Cubic Ba4Sn3PbO12 from first principles

This crystal was derived from BaTiO3 (Amm2) by relaxing it anew from a structure of space group R3m, then replacing 75% of the Ti by Sn in an ordered pattern, then replacing Ti by Pb.

PBE: plane-wave DFT (VASP), gave the structure
SevenNet-0: machine-learned potential, relaxed for itself

Computing times, on virtual CPUs of a shared server
Method | k-points | One run
PBE (VASP) | 6×6×6 | 4.6 min on 2 CPUs
SevenNet-0 | n/a | under 1 s on 1 CPU
One run is the wall time to compute the 20-atom cell from scratch, at fixed geometry with those k-points, plus any analysis of its bands, orbitals and charges, which differs between methods.

The density of states is a broadened average over interpolated bands, and can be 20% or more from the value at the Fermi level itself. The orbitals' densities at the program's own Fermi level add up to more than the PBE density of states. Two such values in three are over 10% too low, and some by half. A review of the runs doubts the density of states, as the average over energy may be centred away from the program's own Fermi level.

The crystal is cubic, Im-3m (No. 229), with a = 8.461 Å. Its sites are O 12e (0, 0, 0.256), 12d (0, 1/4, 1/2); Sn 6b (0, 0, 1/2); Pb 2a (0, 0, 0); Ba 8c (1/4, 1/4, 1/4).

Property | Method and value
Formation energy (eV/atom) | PBE gives −2.040, SevenNet-0 gives −2.097
Volume per atom (Å³) | PBE gives 15.14, SevenNet-0 gives 15.14
Bulk modulus (GPa) | SevenNet-0 gives 124
Density of states within 0.4 eV of E_F (states/eV per atom) | PBE gives 0.04

It has no band gap in PBE, and the states at the Fermi level are mainly O p and Sn s.

At 0 K, SevenNet-0 finds no imaginary vibration at the zone centre.